Relaxed structures: Zn2NBr

In Zn2NBr, one N atom in 8 was replaced by C, O or P. All runs used one cell of 32 atoms, in which the atoms and the lattice relaxed.

Zn2NBr (Pna21), relaxed in r2SCAN:
{"group": "Pna2_1", "cell": {"a": 6.208, "b": 7.636, "c": 6.086}, "sites": [["Br", "4a", 0.0844, 0.6157, 0.7234], ["N", "4a", 0.0725, 0.1275, 0.7189], ["Zn", "4a", 0.0085, 0.0133, 0.9819], ["Zn", "4a", 0.1254, 0.679, 0.2023]]}

Zn2NBr (Pna21), relaxed in r2SCAN+D4:
{"group": "Pna2_1", "cell": {"a": 6.19, "b": 7.562, "c": 6.045}, "sites": [["Br", "4a", 0.0842, 0.6189, 0.7228], ["N", "4a", 0.0724, 0.1276, 0.7193], ["Zn", "4a", 0.0161, 0.0261, 0.9947], ["Zn", "4a", 0.1273, 0.6801, 0.1897]]}

C substituting for N in Zn2NBr (Pna21), 1 in 8, spin-polarized, relaxed in r2SCAN:
32
Lattice="-6.2621 0.0334 -6.1739 6.2592 -0.0473 -6.1709 0.0476 -7.5187 -6.1813" pbc="T T T"
Zn 0.15 -7.348 -15.743
C 0.52 -6.507 -14.057
Zn 2.49 -6.4 -14.113
Zn -0.91 -5.19 -14.109
Br 0.535 -2.974 -14.068
Zn 0.241 -7.143 -12.25
Br 2.683 -6.68 -10.957
Br -3.596 -6.634 -11.025
N -3.583 -2.811 -10.98
N 2.707 -2.838 -11.045
Zn 0.846 -2.387 -11.026
N -0.427 -0.948 -10.977
Br -0.498 -4.633 -10.915
Zn -2.279 -1.405 -10.893
Zn -3.223 -3.786 -9.421
Zn 3.112 -3.722 -9.449
Zn 2.323 -6.229 -7.971
Zn -0.751 -5.056 -7.987
N 0.444 -6.579 -7.914
N -2.662 -4.762 -7.926
N 3.522 -4.723 -7.924
Br 0.552 -2.858 -7.891
Br 3.735 -1.006 -7.9
Br -2.613 -0.882 -7.896
Zn 0.01 -7.493 -6.36
Zn -3.13 -3.844 -6.366
Zn 3.098 -3.802 -6.357
Zn -2.282 -1.345 -5.051
Br -0.52 -4.611 -4.869
Zn 0.819 -2.373 -4.925
N -0.428 -0.918 -4.827
Zn -0.121 -0.143 -3.16

C substituting for N in Zn2NBr (Pna21), 1 in 8, spin-polarized, relaxed in PBEsol:
32
Lattice="-6.2334 0.0172 -6.1 6.2199 -0.0585 -6.0865 0.0396 -7.4444 -6.1188" pbc="T T T"
Zn 2.433 -6.34 -14.05
Zn -0.912 -5.169 -14.04
C 0.493 -6.48 -13.869
Br 0.526 -2.921 -13.899
Zn 3.245 -4.03 -12.225
Zn -3.103 -3.95 -12.242
Zn 0.269 -6.951 -12.004
Zn 0.855 -2.376 -11.056
Br -3.6 -6.553 -10.905
N 2.698 -2.814 -10.902
Zn -2.267 -1.451 -10.936
N -0.436 -0.977 -10.86
Br 2.666 -6.593 -10.8
Br -0.513 -4.611 -10.782
N -3.595 -2.808 -10.846
Zn -0.031 -0.097 -9.257
Zn -3.321 -3.592 -9.162
Zn 3.015 -3.52 -9.201
Zn -0.771 -5.035 -8.051
Zn 2.304 -6.162 -8.035
N 0.444 -6.515 -7.852
N -2.654 -4.723 -7.825
N 3.506 -4.684 -7.821
Br 0.543 -2.816 -7.799
Br 3.703 -1.025 -7.785
Br -2.584 -0.913 -7.802
Zn 0.108 -7.224 -6.17
Zn -2.272 -1.313 -5.097
Zn 0.803 -2.343 -5.016
Br -0.532 -4.587 -4.815
N -0.434 -0.91 -4.778
Zn -0.173 -0.304 -3.024

C substituting for N in Zn2NBr (Pna21), 1 in 8, spin-polarized, relaxed in r2SCAN+D4:
32
Lattice="-6.2503 0.0222 -6.1355 6.2386 -0.0528 -6.1237 0.04 -7.467 -6.1487" pbc="T T T"
Zn 0.072 -7.445 -15.55
Zn 2.463 -6.365 -14.081
Zn -0.928 -5.183 -14.077
C 0.504 -6.486 -13.955
Br 0.523 -2.946 -13.977
Zn -3.137 -3.882 -12.361
Zn 3.209 -3.978 -12.349
Zn 0.254 -6.997 -12.097
Zn 0.858 -2.376 -11.063
Br -3.6 -6.575 -10.957
N 2.706 -2.819 -10.965
Br 2.675 -6.618 -10.871
N -3.598 -2.808 -10.904
Zn -2.271 -1.44 -10.921
N -0.434 -0.966 -10.92
Br -0.504 -4.62 -10.844
Zn -3.306 -3.664 -9.26
Zn 3.053 -3.589 -9.299
Zn 2.306 -6.188 -8.019
Zn -0.765 -5.031 -8.044
N 0.437 -6.533 -7.889
N -2.66 -4.738 -7.869
N 3.505 -4.698 -7.864
Br 0.542 -2.821 -7.843
Br 3.716 -1.027 -7.834
Br -2.606 -0.907 -7.844
Zn 0.056 -7.323 -6.261
Zn -2.275 -1.323 -5.092
Zn 0.81 -2.345 -4.994
Br -0.526 -4.594 -4.841
N -0.433 -0.907 -4.806
Zn -0.159 -0.248 -3.081

O substituting for N in Zn2NBr (Pna21), 1 in 8, relaxed in r2SCAN:
32
Lattice="-6.2514 0 -6.0927 6.2296 0.0054 -6.0703 -0.0142 -7.6359 -6.0781" pbc="T T T"
Zn 2.314 -6.366 -14.199
Zn -0.835 -5.15 -14.237
O 0.386 -6.67 -13.813
Br 0.482 -2.92 -13.839
Zn -3.05 -4.008 -12.285
Zn 3.116 -4.017 -12.281
Zn 0.157 -7.091 -11.897
Zn 0.884 -2.271 -11.023
Zn -2.248 -1.447 -11.048
N -3.551 -2.847 -10.898
N 2.695 -2.836 -10.886
Br -3.665 -6.754 -10.777
Br 2.583 -6.717 -10.848
Br -0.524 -4.777 -10.836
N -0.441 -0.934 -10.748
Zn -3.256 -3.674 -9.245
Zn 2.997 -3.657 -9.23
Zn -0.285 -0.476 -8.884
Zn 2.221 -6.214 -7.983
Zn -0.9 -5.284 -7.987
N -2.756 -4.83 -7.857
N 3.528 -4.813 -7.848
Br 0.457 -2.845 -7.763
Br -2.621 -0.876 -7.767
Br 3.601 -0.934 -7.764
N 0.388 -6.675 -7.716
Zn 0.11 -7.279 -5.936
Zn 0.887 -2.281 -4.992
Zn -2.218 -1.443 -4.969
Br -0.483 -4.755 -4.688
N -0.411 -0.917 -4.707
Zn -0.15 -0.329 -2.918

O substituting for N in Zn2NBr (Pna21), 1 in 8, relaxed in PBEsol:
32
Lattice="-6.2185 -0.0015 -6.0442 6.1971 0.0049 -6.0222 -0.0147 -7.5457 -6.031" pbc="T T T"
Zn -0.832 -5.08 -14.158
Zn 2.313 -6.289 -14.117
O 0.391 -6.589 -13.721
Br 0.489 -2.875 -13.738
Zn -2.999 -4.042 -12.104
Zn 3.146 -4.048 -12.098
Zn 0.169 -6.993 -11.806
Zn 0.86 -2.273 -10.979
Zn -2.249 -1.424 -10.992
Br 2.569 -6.619 -10.755
N -3.543 -2.816 -10.79
N 2.67 -2.805 -10.777
Br -3.646 -6.652 -10.708
Br -0.529 -4.703 -10.748
N -0.446 -0.924 -10.682
Zn -3.275 -3.553 -9.089
Zn 2.942 -3.532 -9.071
Zn -0.288 -0.495 -8.818
Zn 2.222 -6.15 -7.965
Zn -0.884 -5.21 -7.964
N -2.73 -4.77 -7.772
N 3.517 -4.757 -7.764
N 0.396 -6.598 -7.678
Br 0.476 -2.813 -7.708
Br -2.608 -0.899 -7.707
Br 3.587 -0.941 -7.703
Zn 0.125 -7.169 -5.893
Zn 0.868 -2.276 -4.988
Zn -2.224 -1.419 -4.965
Br -0.493 -4.693 -4.677
N -0.42 -0.911 -4.69
Zn -0.162 -0.359 -2.893

O substituting for N in Zn2NBr (Pna21), 1 in 8, relaxed in r2SCAN+D4:
32
Lattice="-6.2294 0.0007 -6.0656 6.2083 0.0034 -6.0439 -0.0123 -7.5829 -6.0522" pbc="T T T"
Zn 2.313 -6.319 -14.151
Zn -0.832 -5.113 -14.188
O 0.392 -6.621 -13.762
Br 0.484 -2.889 -13.785
Zn -3.02 -4.027 -12.182
Zn 3.13 -4.035 -12.178
Zn 0.159 -7.038 -11.854
Zn 0.873 -2.27 -10.995
Zn -2.245 -1.437 -11.015
Br 2.578 -6.655 -10.799
Br -0.523 -4.733 -10.789
N -3.544 -2.829 -10.836
N 2.681 -2.819 -10.823
Br -3.644 -6.69 -10.741
N -0.442 -0.928 -10.713
Zn -3.261 -3.604 -9.156
Zn 2.968 -3.588 -9.141
Zn -0.282 -0.478 -8.854
Zn 2.221 -6.176 -7.97
Zn -0.888 -5.238 -7.971
N -2.738 -4.794 -7.808
N 3.522 -4.781 -7.8
N 0.393 -6.629 -7.697
Br 0.464 -2.83 -7.734
Br -2.615 -0.893 -7.738
Br 3.587 -0.943 -7.732
Zn 0.115 -7.218 -5.918
Zn 0.879 -2.277 -4.987
Zn -2.218 -1.431 -4.965
Br -0.484 -4.721 -4.683
N -0.414 -0.914 -4.698
Zn -0.152 -0.343 -2.908

P substituting for N in Zn2NBr (Pna21), 1 in 8, relaxed in r2SCAN:
32
Lattice="-6.3409 0.0035 -6.2007 6.2829 0.0159 -6.1412 -0.0366 -7.672 -6.1588" pbc="T T T"
Zn 2.533 -6.248 -14.393
Zn -1.074 -5.027 -14.418
P 0.374 -6.673 -13.987
Br 0.421 -2.863 -14.013
Zn -6.233 -7.365 -12.215
Zn 0.088 -7.28 -11.864
Zn 0.79 -2.385 -11.315
N -3.659 -2.86 -11.092
N 2.653 -2.828 -11.112
Br -3.664 -6.799 -10.999
N -0.529 -1.029 -11.028
Br 2.603 -6.815 -10.851
Br -0.505 -4.731 -10.834
Zn -3.098 -3.727 -9.53
Zn 2.876 -3.745 -9.504
Zn -0.373 -0.578 -9.188
Zn 2.27 -6.345 -8.096
Zn -0.736 -5.197 -8.076
N 3.38 -4.755 -8.018
N -2.606 -4.732 -8.028
Br -2.726 -0.965 -7.915
N 0.413 -6.704 -7.756
Br 0.483 -2.876 -7.843
Br 3.675 -0.886 -7.833
Zn -3.084 -3.87 -6.446
Zn 2.979 -3.889 -6.424
Zn 3.962 -1.422 -5.106
Zn -2.302 -1.439 -4.905
Br -0.559 -4.687 -4.794
Zn 0.829 -2.369 -4.825
N -0.476 -1.003 -4.562
Zn -0.194 -0.36 -2.797

P substituting for N in Zn2NBr (Pna21), 1 in 8, relaxed in PBEsol:
32
Lattice="-6.3082 -0.0003 -6.1402 6.2596 0.0195 -6.0905 -0.0365 -7.5828 -6.1032" pbc="T T T"
Zn 2.546 -6.186 -14.306
Zn -1.05 -4.967 -14.332
P 0.396 -6.6 -13.873
Br 0.454 -2.831 -13.913
Zn -6.186 -7.25 -12.082
Zn 0.099 -7.14 -11.735
Zn 0.779 -2.369 -11.25
N -3.648 -2.819 -10.97
N 2.632 -2.791 -10.996
Br -3.658 -6.698 -10.904
N -0.53 -1.016 -10.939
Br 2.589 -6.714 -10.753
Br -0.521 -4.679 -10.754
Zn -3.124 -3.615 -9.365
Zn 2.83 -3.637 -9.35
Zn -0.371 -0.611 -9.091
Zn 2.275 -6.287 -8.057
Zn -0.716 -5.136 -8.041
N -2.578 -4.683 -7.934
N 3.384 -4.707 -7.927
Br 0.504 -2.842 -7.786
Br -2.695 -0.974 -7.827
Br 3.665 -0.9 -7.772
N 0.426 -6.633 -7.698
Zn -3.031 -3.892 -6.312
Zn 3.014 -3.903 -6.301
Zn 3.933 -1.384 -5.09
Zn -2.305 -1.407 -4.896
Br -0.575 -4.642 -4.773
Zn 0.813 -2.334 -4.831
N -0.488 -0.983 -4.54
Zn -0.202 -0.397 -2.756

P substituting for N in Zn2NBr (Pna21), 1 in 8, relaxed in r2SCAN+D4:
32
Lattice="-6.3198 0.0011 -6.163 6.2649 0.0155 -6.1069 -0.0363 -7.6174 -6.1245" pbc="T T T"
Zn -1.064 -4.994 -14.362
Zn 2.536 -6.213 -14.333
Br 0.437 -2.843 -13.951
P 0.383 -6.629 -13.922
Zn -6.208 -7.29 -12.136
Zn 0.085 -7.194 -11.793
Zn 0.788 -2.371 -11.272
N -3.65 -2.838 -11.009
N 2.639 -2.809 -11.03
N -0.529 -1.023 -10.975
Br -3.654 -6.729 -10.949
Br 2.601 -6.746 -10.797
Br -0.518 -4.701 -10.789
Zn 2.838 -3.669 -9.389
Zn -3.124 -3.648 -9.409
Zn -0.372 -0.598 -9.131
Zn 2.27 -6.307 -8.068
Zn -0.731 -5.163 -8.052
N -2.593 -4.704 -7.961
N 3.381 -4.727 -7.952
Br -2.713 -0.979 -7.866
Br 0.492 -2.853 -7.81
Br 3.663 -0.904 -7.799
N 0.418 -6.66 -7.725
Zn -3.05 -3.901 -6.345
Zn 3.01 -3.917 -6.326
Zn 3.946 -1.406 -5.095
Zn -2.298 -1.427 -4.9
Br -0.565 -4.665 -4.788
Zn 0.825 -2.343 -4.834
N -0.481 -0.991 -4.554
Zn -0.194 -0.38 -2.78
